Relaxed structures from a DFT study of Mo on Ca's site in CaF2 (Fm-3m)

They can include metastable forms and reference structures, such as a clean host or a free molecule. Learned potentials proposed many of the starting structures, and made any amorphous part.

A periodic cell (Ca19F40Mo, net moment 4 μB), relaxed in HSE06:
60
Lattice="-2.7192 5.4383 8.1575 8.1575 5.4383 2.7192 -8.1575 5.4383 -2.7192" pbc="T T T"
Mo -8.149 5.446 -2.712
F -4.123 4.077 -1.348
F -6.639 6.979 -1.218
Ca -2.706 2.706 0.008
Ca 0.008 5.446 0.007
Ca -5.428 5.483 0.023
Ca -2.729 8.136 0.006
F -4.059 4.079 1.334
F -1.345 6.721 1.345
F 1.233 9.677 1.329
F -1.359 3.997 1.381
F 4.037 4.104 1.371
F 1.342 4.179 1.382
F -6.795 6.809 1.43
F -4.078 6.8 1.392
F 1.388 6.897 1.365
F -4.131 9.527 1.366
F -1.505 9.355 1.493
Ca -2.709 5.428 2.722
Ca 2.73 5.458 2.727
Ca -5.439 8.166 2.744
Ca -0.022 8.165 2.732
Ca -2.718 10.84 2.736
Ca 0.043 2.741 2.754
F 6.94 6.655 4.047
F -1.36 6.8 4.033
F -1.359 12.243 4.05
F -1.344 4.086 4.123
F 1.36 4.102 4.101
F -4.077 6.804 4.121
F 1.38 6.816 4.078
F 4.145 6.803 4.086
F -6.849 9.526 4.086
F -4.083 9.514 4.095
F -1.344 9.53 4.139
F 1.374 9.526 4.052
F -9.643 9.675 4.125
F -4.064 12.228 4.071
Ca 0.015 5.491 5.436
Ca -2.682 8.165 5.441
Ca 2.735 8.164 5.428
Ca -5.434 10.872 5.446
Ca -2.747 13.589 5.418
Ca 0.005 10.902 5.45
F -1.198 6.975 6.68
F 4.091 9.522 6.743
F -3.937 6.652 6.844
F 1.427 6.803 6.806
F -4.091 9.433 6.807
F 1.374 9.53 6.78
F -1.358 9.61 6.827
F -6.74 12.226 6.801
F -4.046 12.151 6.791
F -1.344 12.334 6.792
F 1.356 12.251 6.838
Ca 2.724 10.847 8.149
Ca 0.025 8.194 8.167
Ca 0.003 13.624 8.164
F 3.934 9.351 9.39
F 1.42 12.254 9.521

A periodic cell (Ca19F40Mo, charge -1, net moment 3 μB), relaxed in HSE06:
60
Lattice="-2.7192 5.4383 8.1575 8.1575 5.4383 2.7192 -8.1575 5.4383 -2.7192" pbc="T T T"
F -6.69 6.923 -1.219
Ca -2.783 2.738 -0.009
Ca -5.488 5.439 -0.027
Ca -0.014 5.439 0.002
Ca -2.783 8.14 -0.009
F -1.387 4.085 1.328
F -1.387 6.793 1.328
F -4.104 4.085 1.355
F 1.344 4.124 1.366
F -6.808 6.798 1.43
F -4.104 6.792 1.355
F 1.344 6.753 1.366
F -4.119 9.469 1.408
F -1.32 9.41 1.452
F 1.468 9.392 1.5
Ca 0.067 2.758 2.739
Ca -2.733 5.439 2.697
Ca 2.777 5.439 2.719
Mo 7.095 5.439 2.712
Ca 0.067 8.119 2.738
Ca -2.764 10.877 2.71
Ca -5.456 8.146 2.751
F -9.4 9.397 3.927
F -1.364 4.087 4.007
F -1.364 6.79 4.007
F 1.374 4.09 4.098
F -4.093 6.79 4.07
F 1.374 6.787 4.098
F 4.038 6.846 4.128
F -6.747 9.525 4.098
F -4.053 9.519 4.08
F -1.344 9.531 4.071
F 1.349 9.518 4.149
F -4.053 12.236 4.08
F -1.344 12.223 4.07
F 6.838 6.907 4.171
Ca -2.652 8.177 5.405
Ca -5.415 10.877 5.448
Ca -2.652 13.577 5.405
Ca -0.022 5.439 5.465
Ca 2.702 8.17 5.47
Ca -0.01 10.877 5.457
F -1.242 6.92 6.646
F -4.048 6.9 6.689
F 1.411 6.79 6.816
F -6.762 9.541 6.794
F -4.071 9.516 6.79
F 1.339 9.517 6.819
F 4.064 9.526 6.79
F -1.372 9.552 6.804
F -6.762 12.214 6.793
F -4.071 12.237 6.79
F -1.372 12.202 6.803
F 1.339 12.237 6.819
Ca -0.06 8.103 8.154
Ca 2.641 10.877 8.164
Ca -0.06 13.651 8.154
F 4.109 9.415 9.409
F 1.301 9.465 9.484
F 1.301 12.29 9.484

A periodic cell (Ca19F40Mo, charge -2, net moment 4 μB), relaxed in HSE06:
60
Lattice="-2.7192 5.4383 8.1575 8.1575 5.4383 2.7192 -8.1575 5.4383 -2.7192" pbc="T T T"
F -6.722 6.909 -1.216
Ca -2.753 2.686 0.007
Ca -5.454 5.446 -0.031
Ca 0.003 5.437 0.016
Ca -2.752 8.229 -0.049
F -4.102 4.08 1.28
F -1.382 4.224 1.295
F -4.089 6.805 1.334
F -1.361 6.881 1.326
F 1.289 4.102 1.39
F 3.866 4.056 1.357
F -6.779 6.799 1.433
F 1.356 6.752 1.398
F -4.117 9.466 1.427
F 1.508 9.387 1.509
F -1.244 9.456 1.511
Ca -2.717 5.469 2.647
Ca 2.752 5.443 2.735
Mo 7.275 5.418 2.697
Ca -2.738 10.91 2.661
Ca 0.039 2.755 2.768
Ca -5.434 8.139 2.756
Ca 0.077 8.131 2.753
F -9.417 9.392 3.933
F -1.347 4.101 4.019
F -1.363 6.79 4.006
F 1.376 4.091 4.118
F -4.07 6.827 4.053
F 1.323 6.796 4.126
F 3.924 6.824 4.109
F -6.745 9.519 4.092
F -4.041 9.536 4.077
F -1.32 9.522 4.102
F -4.038 12.239 4.061
F 1.368 9.53 4.156
F -1.296 12.193 4.206
F 6.511 7.216 4.479
Ca -2.642 8.184 5.396
Ca -2.672 13.565 5.399
Ca -0.022 5.436 5.47
Ca 2.722 8.188 5.479
Ca -5.387 10.877 5.458
Ca 0.02 10.874 5.491
F -1.216 6.925 6.645
F 4.121 9.584 6.613
F -3.969 6.87 6.655
F 1.423 6.777 6.822
F -4.051 9.445 6.776
F -6.74 9.547 6.765
F 1.349 9.502 6.836
F -1.35 9.551 6.824
F -4.003 12.071 6.804
F -6.761 12.225 6.788
F 1.37 12.232 6.827
F -1.328 12.21 6.863
Ca -0.054 8.098 8.171
Ca 2.677 10.838 8.228
Ca -0.034 13.647 8.159
F 3.645 8.973 8.955
F 1.307 12.301 9.478

A periodic cell (Ca19F40Mo, charge -3, net moment 5 μB), relaxed in HSE06:
60
Lattice="-2.7192 5.4383 8.1575 8.1575 5.4383 2.7192 -8.1575 5.4383 -2.7192" pbc="T T T"
F -6.582 6.908 -1.301
Ca -5.397 5.438 -0.048
Ca -2.666 8.255 0.046
Ca -2.659 2.595 0.083
Mo -0.305 10.894 0.388
F -1.25 4.135 1.204
F -1.248 6.725 1.216
F -4.281 9.555 1.222
F -4.061 4.109 1.26
F 1.354 4.066 1.333
F -4.046 6.778 1.26
F 1.354 6.807 1.338
F -6.715 6.789 1.371
F 1.562 9.401 1.425
F -2.275 8.658 2.263
Ca -2.648 5.427 2.601
Ca 2.618 5.43 2.646
Ca -0.111 2.629 2.676
Ca -5.354 8.178 2.655
Ca -0.075 8.229 2.696
Ca -2.687 10.908 2.693
F -4.029 6.772 3.939
F -1.337 4.14 4.039
F 3.875 6.74 3.954
F -1.34 6.759 4.029
F -9.418 9.42 3.977
F 1.274 4.046 4.059
F 1.279 6.822 4.061
F -6.739 9.529 4.056
F -4.082 9.535 4.067
F 1.443 9.515 4.093
F -4.102 12.213 4.097
F -1.217 9.559 4.266
F -1.221 12.194 4.27
F 5.767 7.774 5.094
Ca -2.667 8.158 5.348
Ca -2.668 13.603 5.345
Ca -0.005 5.437 5.44
Ca 2.818 8.139 5.384
Ca -5.368 10.868 5.452
Ca 0.126 10.876 5.474
F -4.179 6.977 6.53
F -1.276 6.881 6.7
F -3.958 9.549 6.727
F 4.116 9.559 6.68
F -3.966 12.217 6.741
F 1.411 6.786 6.773
F -6.672 9.497 6.767
F -1.244 9.529 6.837
F 1.456 9.496 6.782
F -6.669 12.244 6.763
F -1.244 12.216 6.842
F 1.457 12.258 6.784
Ca 0.05 8.139 8.129
Ca -2.639 10.874 8.08
Ca 2.773 10.88 8.142
Ca 0.053 13.61 8.135
F 3.991 9.353 9.268
F 1.335 9.529 9.46
F 1.329 12.211 9.469

A periodic cell (Ca19F40Mo, charge -4, net moment 4 μB), relaxed in HSE06:
60
Lattice="-2.7192 5.4383 8.1575 8.1575 5.4383 2.7192 -8.1575 5.4383 -2.7192" pbc="T T T"
F -6.55 6.945 -1.28
Ca -5.405 5.441 -0.068
Ca -2.617 2.548 0.127
Ca -2.59 8.287 0.123
Mo -0.444 10.813 0.508
F -4.088 4.116 1.238
F -1.256 4.13 1.175
F -4.061 6.741 1.222
F -1.255 6.69 1.238
F -4.235 9.57 1.201
F 1.352 4.098 1.327
F 1.354 6.822 1.326
F -6.707 6.785 1.384
F 1.587 9.447 1.381
F -2.536 8.39 2.534
Ca -0.15 2.587 2.618
Ca -2.652 5.409 2.601
Ca 2.624 5.431 2.645
Ca -5.277 8.169 2.64
Ca -0.158 8.259 2.638
Ca -2.639 10.874 2.643
F -9.394 9.418 3.945
F -1.29 4.146 4.035
F -4.066 6.704 3.952
F -1.306 6.709 4.045
F 3.905 6.71 3.958
F 1.336 4.053 4.068
F 1.322 6.811 4.057
F -6.739 9.531 4.059
F 1.431 9.507 4.079
F -4.135 9.565 4.086
F -4.106 12.191 4.127
F -1.215 12.179 4.246
F -1.224 9.584 4.25
F 5.629 7.917 5.227
Ca -2.675 8.145 5.268
Ca -2.661 13.619 5.303
Ca 0.017 5.439 5.434
Ca 2.87 8.135 5.373
Ca -5.364 10.877 5.468
Ca 0.141 10.878 5.46
F -4.218 7.044 6.483
F -1.245 6.921 6.658
F -3.894 9.608 6.689
F 4.096 9.567 6.704
F -6.672 12.231 6.735
F 1.428 6.794 6.762
F -6.648 9.486 6.757
F 1.469 9.498 6.768
F -1.205 9.565 6.837
F -1.244 12.223 6.819
F -3.964 12.259 6.764
F 1.449 12.266 6.785
Ca 0.046 8.136 8.118
Ca -2.631 10.888 8.068
Ca 0.047 13.625 8.122
Ca 2.769 10.885 8.166
F 4.048 9.422 9.269
F 1.341 9.52 9.447
F 1.299 12.202 9.469

A periodic cell (Ca19F40Mo, charge +4), relaxed in DD-RSH-CAM:
60
Lattice="-2.7192 5.4383 8.1575 8.1575 5.4383 2.7192 -8.1575 5.4383 -2.7192" pbc="T T T"
F -4.264 4.047 -1.299
F -4.304 6.808 -1.289
Ca -2.817 2.861 0.022
Ca -0.012 5.436 0.001
Ca -2.829 8.01 0.053
Ca -5.333 5.426 0.204
F 0.642 1.553 0.889
F -0.808 9.354 0.902
F -6.805 6.823 1.201
F 1.237 10.299 1.231
F 1.426 6.92 1.347
F -3.926 9.502 1.35
F -1.362 3.961 1.442
F 1.442 4.129 1.361
F -4.053 4.108 1.485
F -1.37 6.746 1.462
F -4.064 6.777 1.496
Mo 8.134 5.427 2.714
Ca 2.858 5.463 2.69
Ca -5.448 8.156 2.717
Ca 0.051 2.896 2.836
Ca -0.001 8.003 2.818
Ca -2.934 10.898 2.813
Ca -2.701 5.421 2.877
F 6.717 6.057 3.749
F -1.446 9.519 3.864
F 1.341 9.476 3.946
F -1.417 12.268 3.863
F 1.456 6.776 4.05
F 1.495 4.115 4.07
F 4.162 6.855 4.077
F -6.971 9.499 4.088
F -4.236 9.554 4.088
F -4.198 12.213 4.113
F -4.091 6.824 4.223
F -1.293 4.078 4.303
F -1.322 6.829 4.287
Ca 0.195 5.46 5.345
Ca -2.791 8.331 5.319
Ca -0.035 10.856 5.279
Ca -2.737 13.438 5.344
Ca 2.708 8.16 5.442
Ca -5.603 10.898 5.471
F -1.381 9.395 6.719
F 1.317 9.549 6.68
F -1.365 12.178 6.693
F 1.33 12.212 6.659
F 1.245 6.854 6.806
F -4.185 9.558 6.801
F -4.164 12.352 6.813
F 4.082 9.476 6.937
F -1.344 6.02 7.086
F -3.453 6.914 7.164
F -1.945 14.756 7.333
Ca 2.604 10.866 7.961
Ca 0.072 8.303 8.14
Ca 0.093 13.442 8.1
F 1.563 12.244 9.448
F 1.512 9.491 9.459
F 4.149 10.195 9.676

A periodic cell (Ca19F40Mo, charge +3, net moment 1 μB), relaxed in DD-RSH-CAM:
60
Lattice="-2.7192 5.4383 8.1575 8.1575 5.4383 2.7192 -8.1575 5.4383 -2.7192" pbc="T T T"
F -6.724 6.173 -1.621
F -4.248 4.074 -1.306
F -4.149 6.842 -1.297
Mo -0.001 0.013 0
Ca -2.773 2.795 0.031
Ca 0.001 5.442 0.001
Ca -2.743 8.094 0.025
Ca -5.33 5.461 0.138
F -0.765 1.52 1
F 0.692 9.386 1.045
F -1.513 10.179 0.989
F -6.8 6.832 1.236
F 1.424 3.962 1.352
F -1.357 4.14 1.448
F 1.42 6.752 1.359
F -1.352 6.92 1.438
F -4.042 9.463 1.365
F -4.044 4.086 1.458
F -4.04 6.776 1.459
Ca 2.835 5.418 2.687
Ca -5.437 8.154 2.72
Ca 0.002 2.846 2.799
Ca -2.698 5.454 2.846
Ca 0.059 8.009 2.825
Ca -2.868 10.847 2.776
F -1.386 9.482 3.898
F -1.425 12.228 3.897
F 1.382 9.501 3.956
F 1.425 4.101 4.057
F 1.482 6.766 4.083
F 4.224 6.805 4.069
F -6.833 9.463 4.075
F -4.142 9.539 4.102
F -4.2 12.204 4.076
F -4.075 6.832 4.203
F -1.331 4.043 4.261
F -1.292 6.79 4.262
F -9.362 10.179 4.451
Ca -0.019 10.892 5.313
Ca -2.776 13.448 5.334
Ca 0.151 5.408 5.383
Ca 2.72 8.167 5.439
Ca -2.72 8.284 5.36
Ca -5.552 10.857 5.472
F 1.328 9.525 6.701
F -1.36 9.578 6.711
F 1.323 12.214 6.699
F -1.365 12.359 6.721
F 1.216 6.805 6.809
F -4.141 9.401 6.807
F -4.138 12.191 6.801
F 4.058 9.501 6.921
F -4.151 6.175 7.061
F -3.411 14.826 7.112
F -1.951 6.959 7.16
Ca 2.614 10.9 8.022
Ca 0.056 8.235 8.128
Ca 0.026 13.532 8.134
F 1.53 9.513 9.465
F 1.431 12.281 9.456

A periodic cell (Ca19F40Mo, charge +2, net moment 2 μB), relaxed in DD-RSH-CAM:
60
Lattice="-2.7192 5.4383 8.1575 8.1575 5.4383 2.7192 -8.1575 5.4383 -2.7192" pbc="T T T"
F -6.971 6.632 -1.528
F -4.162 4.07 -1.335
F -4.161 6.809 -1.335
Mo 0.004 0.003 0.002
Ca -2.751 2.764 0.017
Ca -5.412 5.439 0.049
Ca 0.001 5.439 0.001
Ca -2.752 8.114 0.017
F -1.19 9.687 1.183
F 1.184 9.684 1.191
F -6.796 6.81 1.287
F -1.351 4.042 1.397
F 1.397 4.042 1.353
F -4.07 4.089 1.399
F -4.07 6.789 1.4
F -1.351 6.837 1.397
F 1.397 6.836 1.353
F -4.004 9.507 1.361
Ca 2.772 5.439 2.717
Ca -5.437 8.159 2.72
Ca -2.767 10.877 2.746
Ca 0.017 2.763 2.753
Ca -2.715 5.439 2.772
Ca 0.017 8.115 2.753
F 6.968 6.632 3.904
F -1.382 9.508 3.995
F 1.361 9.507 4.006
F -1.382 12.246 3.996
F 1.399 4.089 4.071
F 1.4 6.789 4.071
F 4.154 6.809 4.08
F -6.87 9.507 4.079
F -4.117 9.527 4.088
F -4.117 12.227 4.088
F -1.335 4.07 4.163
F -4.078 6.81 4.153
F -1.335 6.808 4.162
F -9.686 9.685 4.255
Ca 0.049 5.439 5.414
Ca -2.733 8.202 5.406
Ca 2.72 8.158 5.439
Ca -5.49 10.877 5.442
Ca -0.002 10.877 5.387
Ca -2.734 13.553 5.405
F 1.287 6.81 6.798
F -4.115 9.48 6.806
F -1.366 9.481 6.762
F 1.352 9.527 6.76
F 1.352 12.227 6.759
F -4.114 12.275 6.806
F -1.366 12.275 6.762
F 4.079 9.507 6.873
F -3.904 6.63 6.968
F -1.529 6.632 6.972
Ca 0.034 8.201 8.142
Ca 2.694 10.878 8.109
Ca 0.034 13.554 8.142
F 1.444 9.508 9.494
F 1.444 12.247 9.494
F 4.256 9.685 9.688

A periodic cell (Ca19F40Mo, charge +1, net moment 3 μB), relaxed in DD-RSH-CAM:
60
Lattice="-2.7192 5.4383 8.1575 8.1575 5.4383 2.7192 -8.1575 5.4383 -2.7192" pbc="T T T"
Mo -8.152 5.444 -2.709
F -6.903 6.708 -1.62
F -4.167 4.072 -1.327
F -4.145 6.802 -1.325
Ca -2.728 2.734 0.019
Ca -5.423 5.442 0.035
Ca 0.008 5.446 0.007
Ca -2.752 8.119 0.066
F -6.787 6.814 1.279
F 1.101 9.621 1.255
F -1.35 3.957 1.392
F -4.058 4.082 1.389
F 1.395 4.054 1.376
F -1.352 6.68 1.351
F -4.09 6.778 1.416
F 1.409 6.839 1.354
F -4.147 9.513 1.358
F -1.529 9.32 1.534
Ca 2.746 5.438 2.722
Ca -0.037 8.127 2.74
Ca -5.447 8.175 2.735
Ca -2.743 10.818 2.748
Ca 0.018 2.751 2.753
Ca -2.714 5.428 2.761
F 6.901 6.515 3.983
F -1.365 6.793 4.033
F 1.38 9.519 4.018
F -1.355 12.254 4.026
F -1.349 4.076 4.146
F 1.347 4.094 4.084
F 1.4 6.81 4.073
F 4.145 6.804 4.078
F -6.849 9.526 4.094
F -4.104 9.521 4.099
F -1.339 9.537 4.14
F -4.051 12.236 4.088
F -4.084 6.811 4.155
F -9.605 9.816 4.189
Ca 0.041 5.512 5.423
Ca -2.667 8.204 5.431
Ca 2.743 8.155 5.437
Ca 0.01 10.902 5.412
Ca -2.722 13.578 5.419
Ca -5.45 10.892 5.45
F -1.175 7.009 6.639
F 1.443 6.817 6.815
F -4.112 9.491 6.819
F -1.352 9.649 6.821
F 1.386 9.552 6.756
F 1.354 12.248 6.783
F -4.099 12.276 6.797
F -1.354 12.374 6.781
F -3.802 6.709 6.918
F 4.084 9.516 6.893
Ca 0.049 8.213 8.107
Ca 2.718 10.888 8.137
Ca 0.024 13.596 8.153
F 1.442 9.528 9.497
F 1.464 12.258 9.499
F 4.2 9.623 9.79

A periodic cell (Ca19F40Mo, net moment 4 μB), relaxed in DD-RSH-CAM:
60
Lattice="-2.7192 5.4383 8.1575 8.1575 5.4383 2.7192 -8.1575 5.4383 -2.7192" pbc="T T T"
Mo -8.149 5.446 -2.711
F -4.124 4.078 -1.351
F -6.637 6.981 -1.218
Ca -2.708 2.708 0.008
Ca 0.008 5.446 0.007
Ca -5.43 5.483 0.022
Ca -2.731 8.134 0.006
F -4.06 4.08 1.335
F -1.346 6.719 1.345
F 1.228 9.681 1.33
F -1.36 3.996 1.38
F 4.035 4.104 1.37
F 1.342 4.18 1.382
F -6.795 6.81 1.429
F -4.079 6.799 1.39
F 1.388 6.898 1.365
F -4.132 9.527 1.367
F -1.507 9.353 1.493
Ca -2.709 5.428 2.722
Ca 2.73 5.456 2.727
Ca -5.438 8.165 2.744
Ca -0.023 8.165 2.732
Ca -2.717 10.838 2.736
Ca 0.043 2.74 2.753
F 6.944 6.649 4.047
F -1.359 6.801 4.034
F -1.345 4.086 4.119
F 1.358 4.101 4.101
F -4.077 6.804 4.119
F 1.379 6.815 4.078
F 4.145 6.803 4.085
F -6.849 9.526 4.087
F -4.083 9.515 4.095
F -1.345 9.529 4.139
F 1.373 9.526 4.054
F -9.647 9.681 4.124
F -4.062 12.229 4.071
F -1.359 12.243 4.053
Ca 0.014 5.492 5.436
Ca -2.68 8.165 5.441
Ca 2.735 8.165 5.428
Ca -5.434 10.874 5.445
Ca 0.006 10.902 5.45
Ca -2.747 13.59 5.419
F -1.196 6.977 6.68
F 4.091 9.52 6.743
F -3.931 6.648 6.842
F 1.428 6.803 6.805
F -4.092 9.432 6.807
F 1.375 9.53 6.783
F -1.358 9.612 6.827
F -6.739 12.227 6.803
F -4.046 12.15 6.791
F 1.357 12.25 6.837
F -1.343 12.335 6.792
Ca 2.726 10.847 8.15
Ca 0.027 8.195 8.167
Ca 0.005 13.623 8.164
F 3.932 9.349 9.39
F 1.421 12.252 9.523

A periodic cell (Ca19F40Mo, charge -1, net moment 3 μB), relaxed in DD-RSH-CAM:
60
Lattice="-2.7192 5.4383 8.1575 8.1575 5.4383 2.7192 -8.1575 5.4383 -2.7192" pbc="T T T"
F -6.656 6.952 -1.189
Ca -2.788 2.748 -0.008
Ca -5.487 5.439 -0.018
Ca -0.015 5.439 0.002
Ca -2.788 8.13 -0.008
F -1.394 4.088 1.326
F -1.394 6.79 1.326
F -4.106 4.088 1.355
F 1.337 4.129 1.366
F 1.337 6.748 1.366
F -6.817 6.799 1.44
F -4.106 6.789 1.355
F -4.126 9.467 1.412
F -1.329 9.413 1.453
F 1.501 9.364 1.53
Ca 0.059 2.754 2.735
Ca -2.734 5.439 2.701
Ca 2.776 5.439 2.713
Mo 7.103 5.439 2.714
Ca -5.458 8.146 2.749
Ca 0.059 8.123 2.735
Ca -2.77 10.877 2.719
F -9.362 9.369 3.895
F -1.367 4.089 4
F -1.367 6.788 3.999
F 1.37 4.09 4.093
F -4.1 6.791 4.066
F 1.371 6.787 4.092
F 4.032 6.849 4.131
F -6.734 9.524 4.097
F -4.051 9.522 4.082
F -1.354 9.53 4.076
F -4.051 12.232 4.082
F -1.354 12.224 4.076
F 6.829 6.903 4.172
F 1.341 9.518 4.159
Ca -2.659 8.172 5.408
Ca -5.418 10.877 5.449
Ca -2.659 13.582 5.408
Ca -0.01 5.439 5.458
Ca 2.699 8.17 5.468
Ca -0.018 10.877 5.456
F -1.205 6.947 6.614
F -4.054 6.897 6.691
F 1.423 6.792 6.816
F -6.754 9.544 6.796
F -4.071 9.518 6.789
F 1.337 9.521 6.82
F 4.057 9.525 6.786
F -1.376 9.555 6.805
F -6.754 12.211 6.796
F -4.071 12.235 6.789
F -1.376 12.199 6.804
F 1.337 12.233 6.82
Ca -0.053 8.109 8.154
Ca 2.641 10.877 8.153
Ca -0.052 13.645 8.155
F 4.103 9.418 9.411
F 1.299 9.463 9.478
F 1.299 12.292 9.478

A periodic cell (Ca19F40Mo, charge -2, net moment 4 μB), relaxed in DD-RSH-CAM:
60
Lattice="-2.7192 5.4383 8.1575 8.1575 5.4383 2.7192 -8.1575 5.4383 -2.7192" pbc="T T T"
F -6.691 6.932 -1.192
Ca -2.764 8.216 -0.052
Ca -2.761 2.704 0.006
Ca -5.458 5.444 -0.023
Ca 0.006 5.437 0.013
F -4.104 4.083 1.28
F -1.395 4.227 1.291
F -4.092 6.802 1.33
F -1.37 6.887 1.316
F 1.279 4.109 1.394
F 3.867 4.055 1.355
F 1.35 6.747 1.402
F -6.787 6.799 1.447
F -4.122 9.463 1.427
F 1.533 9.366 1.53
F -1.238 9.482 1.517
Ca 2.75 5.443 2.729
Mo 7.305 5.427 2.706
Ca -2.716 5.473 2.654
Ca 0.066 8.141 2.748
Ca -2.75 10.91 2.672
Ca 0.036 2.751 2.765
Ca -5.434 8.142 2.755
F -9.38 9.364 3.904
F -1.346 4.102 4.007
F -4.076 6.826 4.045
F -1.363 6.791 3.998
F 1.371 4.094 4.113
F 1.32 6.794 4.121
F 3.92 6.824 4.106
F -6.734 9.515 4.092
F -4.037 9.539 4.077
F -1.329 9.524 4.11
F -4.031 12.237 4.061
F 1.363 9.528 4.169
F -1.304 12.194 4.207
F 6.491 7.22 4.482
Ca -2.651 8.177 5.399
Ca -2.676 13.566 5.398
Ca -0.015 5.434 5.464
Ca 2.722 8.182 5.481
Ca -5.387 10.874 5.453
Ca 0.011 10.871 5.494
F -1.189 6.942 6.623
F 4.112 9.587 6.615
F -3.962 6.854 6.656
F 1.431 6.776 6.82
F -4.055 9.442 6.778
F -6.731 9.55 6.768
F -1.353 9.547 6.829
F 1.351 9.504 6.84
F -4.003 12.073 6.797
F -6.75 12.222 6.793
F 1.371 12.227 6.831
F -1.329 12.204 6.866
Ca -0.048 8.103 8.172
Ca 2.672 10.838 8.216
Ca -0.029 13.64 8.159
F 3.627 8.969 8.951
F 1.304 12.303 9.475

A periodic cell (Ca19F40Mo, charge -3, net moment 5 μB), relaxed in DD-RSH-CAM:
60
Lattice="-2.7192 5.4383 8.1575 8.1575 5.4383 2.7192 -8.1575 5.4383 -2.7192" pbc="T T T"
F -6.538 6.948 -1.251
Ca -5.397 5.438 -0.033
Ca -2.683 8.243 0.044
Ca -2.677 2.608 0.079
Mo -0.24 10.898 0.33
F -1.259 4.138 1.203
F -1.259 6.72 1.217
F -4.294 9.546 1.225
F -4.061 4.107 1.26
F 1.346 4.083 1.339
F -4.046 6.777 1.261
F 1.345 6.793 1.345
F -6.718 6.788 1.395
F 1.599 9.367 1.468
F -2.25 8.684 2.237
Ca -2.652 5.426 2.604
Ca -0.11 2.642 2.687
Ca 2.625 5.43 2.652
Ca -5.354 8.171 2.658
Ca -0.076 8.218 2.704
Ca -2.692 10.906 2.686
F -4.03 6.77 3.925
F -1.338 4.139 4.033
F 3.863 6.746 3.958
F -1.342 6.759 4.022
F -9.41 9.409 3.972
F 1.266 4.052 4.066
F 1.271 6.814 4.068
F -6.734 9.527 4.056
F -4.075 9.537 4.058
F 1.439 9.514 4.115
F -4.095 12.21 4.089
F -1.22 9.553 4.272
F -1.223 12.198 4.276
F 5.79 7.747 5.072
Ca -2.672 8.16 5.344
Ca -2.672 13.601 5.338
Ca -0.014 5.437 5.441
Ca 2.818 8.143 5.386
Ca -5.358 10.868 5.448
Ca 0.116 10.875 5.474
F -4.231 7.026 6.488
F -1.264 6.894 6.692
F -3.943 9.565 6.717
F 4.114 9.558 6.666
F -3.952 12.205 6.734
F 1.417 6.786 6.773
F -6.656 9.501 6.767
F -1.238 9.537 6.847
F 1.452 9.5 6.792
F -6.651 12.239 6.762
F 1.452 12.253 6.794
F -1.238 12.209 6.851
Ca 0.05 8.143 8.137
Ca -2.644 10.874 8.086
Ca 2.773 10.879 8.146
Ca 0.052 13.606 8.143
F 3.944 9.309 9.231
F 1.316 9.531 9.462
F 1.308 12.209 9.472

A periodic cell (Ca19F40Mo, charge -4, net moment 4 μB), relaxed in DD-RSH-CAM:
60
Lattice="-2.7192 5.4383 8.1575 8.1575 5.4383 2.7192 -8.1575 5.4383 -2.7192" pbc="T T T"
F -6.503 6.983 -1.22
Ca -5.395 5.444 -0.047
Ca -2.63 2.577 0.122
Ca -2.603 8.258 0.115
Mo -0.361 10.814 0.422
F -4.084 4.112 1.243
F -1.275 4.146 1.185
F -4.057 6.748 1.229
F -1.275 6.676 1.247
F -4.234 9.57 1.207
F 1.337 4.11 1.331
F 1.343 6.809 1.333
F -6.706 6.784 1.409
F 1.646 9.414 1.436
F -2.533 8.403 2.535
Ca -0.148 2.619 2.625
Ca -2.657 5.41 2.607
Ca 2.629 5.431 2.645
Ca -5.279 8.167 2.639
Ca -0.156 8.232 2.643
Ca -2.67 10.877 2.669
F -4.068 6.706 3.935
F -9.385 9.41 3.935
F -1.293 4.146 4.031
F -1.309 6.711 4.041
F 3.905 6.714 3.963
F 1.329 4.055 4.067
F 1.315 6.807 4.057
F -6.735 9.533 4.06
F 1.43 9.506 4.102
F -4.13 9.569 4.076
F -4.101 12.188 4.116
F -1.23 9.582 4.249
F -1.219 12.184 4.242
F 5.63 7.907 5.228
Ca -2.683 8.144 5.262
Ca -2.667 13.617 5.299
Ca 0.022 5.439 5.432
Ca 2.865 8.139 5.373
Ca -5.359 10.875 5.468
Ca 0.132 10.878 5.459
F -4.271 7.074 6.44
F -1.229 6.932 6.643
F -3.878 9.607 6.679
F 4.097 9.568 6.677
F -6.65 12.233 6.741
F 1.435 6.793 6.765
F -6.618 9.487 6.765
F 1.464 9.499 6.776
F -1.196 9.572 6.844
F -3.955 12.245 6.757
F -1.236 12.219 6.822
F 1.445 12.263 6.792
Ca 0.046 8.14 8.126
Ca -2.633 10.89 8.072
Ca 0.05 13.62 8.13
Ca 2.754 10.884 8.15
F 3.98 9.367 9.211
F 1.317 9.527 9.45
F 1.286 12.2 9.472
